Relaxed structures: LaCoAs2

One point defect at a time was put into LaCoAs2: Co vacancy; As-on-Co antisite; La vacancy. The perfect cell has 32 atoms. Its lattice was held, and the atoms relaxed.

LaCoAs2 (P4/nmm), spin-polarized, relaxed in r2SCAN:
{"group": "P4/nmm", "origin": 2, "cell": {"a": 4.017, "c": 10.087}, "sites": [["As", "2b", 0.25, 0.75, 0.5], ["As", "2c", 0.25, 0.25, 0.8813], ["Co", "2a", 0.25, 0.75, 0], ["La", "2c", 0.25, 0.25, 0.2592]]}

A neutral Co vacancy in LaCoAs2 (P4/nmm), 32-atom cell, spin-polarized, relaxed in r2SCAN (doubtful):
{"group": "I-4m2", "cell": {"a": 8.034, "c": 20.175}, "sites": [["As", "2c", 0, 0.5, 0.25], ["As", "2d", 0, 0.5, 0.75], ["As", "4e", 0, 0, 0.2498], ["As", "8h", 0.2495, 0.2505, 0.75], ["As", "8i", 0, 0.2461, 0.055], ["As", "8i", 0, 0.2512, 0.5624], ["Co", "2b", 0, 0, 0.5], ["Co", "4f", 0, 0.5, 0.0004], ["Co", "8g", 0.2438, 0.2438, 0.5], ["La", "8i", 0, 0.2475, 0.8722], ["La", "8i", 0, 0.2523, 0.3705]]}

A neutral Co vacancy in LaCoAs2 (P4/nmm), 32-atom cell, spin-polarized, relaxed in PBEsol:
{"group": "I-4m2", "cell": {"a": 7.795, "c": 20.425}, "sites": [["As", "2c", 0, 0.5, 0.25], ["As", "2d", 0, 0.5, 0.75], ["As", "4e", 0, 0, 0.2502], ["As", "8h", 0.2497, 0.2503, 0.25], ["As", "8i", 0, 0.241, 0.0554], ["As", "8i", 0, 0.249, 0.5637], ["Co", "2b", 0, 0, 0.5], ["Co", "4f", 0, 0.5, 0.5008], ["Co", "8g", 0.2429, 0.2429, 0.5], ["La", "8i", 0, 0.2481, 0.8708], ["La", "8i", 0, 0.2536, 0.3701]]}

A neutral As-on-Co antisite in LaCoAs2 (P4/nmm), 32-atom cell, spin-polarized, relaxed in r2SCAN:
{"group": "I-4m2", "cell": {"a": 8.034, "c": 20.175}, "sites": [["As", "2a", 0, 0, 0], ["As", "2c", 0, 0.5, 0.25], ["As", "2d", 0, 0.5, 0.75], ["As", "4e", 0, 0, 0.248], ["As", "8h", 0.2497, 0.2503, 0.75], ["As", "8i", 0, 0.2516, 0.5582], ["As", "8i", 0, 0.2756, 0.0741], ["Co", "2b", 0, 0, 0.5], ["Co", "4f", 0, 0.5, 0.0017], ["Co", "8g", 0.2375, 0.2375, 0], ["La", "8i", 0, 0.2403, 0.3691], ["La", "8i", 0, 0.2518, 0.8697]]}

A neutral As-on-Co antisite in LaCoAs2 (P4/nmm), 32-atom cell, spin-polarized, relaxed in PBEsol:
{"group": "I-4m2", "cell": {"a": 7.795, "c": 20.425}, "sites": [["As", "2b", 0, 0, 0.5], ["As", "2c", 0, 0.5, 0.25], ["As", "2d", 0, 0.5, 0.75], ["As", "4e", 0, 0, 0.2529], ["As", "8h", 0.2492, 0.2508, 0.25], ["As", "8i", 0, 0.2482, 0.0613], ["As", "8i", 0, 0.2747, 0.5692], ["Co", "2a", 0, 0, 0], ["Co", "4f", 0, 0.5, 0.0022], ["Co", "8g", 0.248, 0.248, 0.5], ["La", "8i", 0, 0.2419, 0.8675], ["La", "8i", 0, 0.2517, 0.3701]]}

A neutral La vacancy in LaCoAs2 (P4/nmm), 32-atom cell, spin-polarized, relaxed in r2SCAN:
{"group": "I4mm", "cell": {"a": 8.034, "c": 20.175}, "sites": [["As", "2a", 0, 0, 0.4443], ["As", "2a", 0, 0, 0.9405], ["As", "4b", 0, 0.5, 0.4388], ["As", "8c", 0.2483, 0.2483, 0.0587], ["As", "8d", 0, 0.2251, 0.2483], ["As", "8d", 0, 0.2279, 0.7496], ["Co", "8d", 0, 0.2505, 0.0001], ["Co", "8d", 0, 0.2549, 0.5011], ["La", "2a", 0, 0, 0.6232], ["La", "4b", 0, 0.5, 0.137], ["La", "8c", 0.248, 0.248, 0.3697]]}

A neutral La vacancy in LaCoAs2 (P4/nmm), 32-atom cell, spin-polarized, relaxed in PBEsol:
{"group": "I4mm", "cell": {"a": 7.795, "c": 20.425}, "sites": [["As", "2a", 0, 0, 0.4397], ["As", "2a", 0, 0, 0.9369], ["As", "4b", 0, 0.5, 0.4386], ["As", "8c", 0.2484, 0.2484, 0.0624], ["As", "8d", 0, 0.2423, 0.2483], ["As", "8d", 0, 0.2461, 0.7503], ["Co", "8d", 0, 0.2486, 0.0002], ["Co", "8d", 0, 0.2511, 0.5006], ["La", "2a", 0, 0, 0.6289], ["La", "4b", 0, 0.5, 0.1321], ["La", "8c", 0.2486, 0.2486, 0.3687]]}
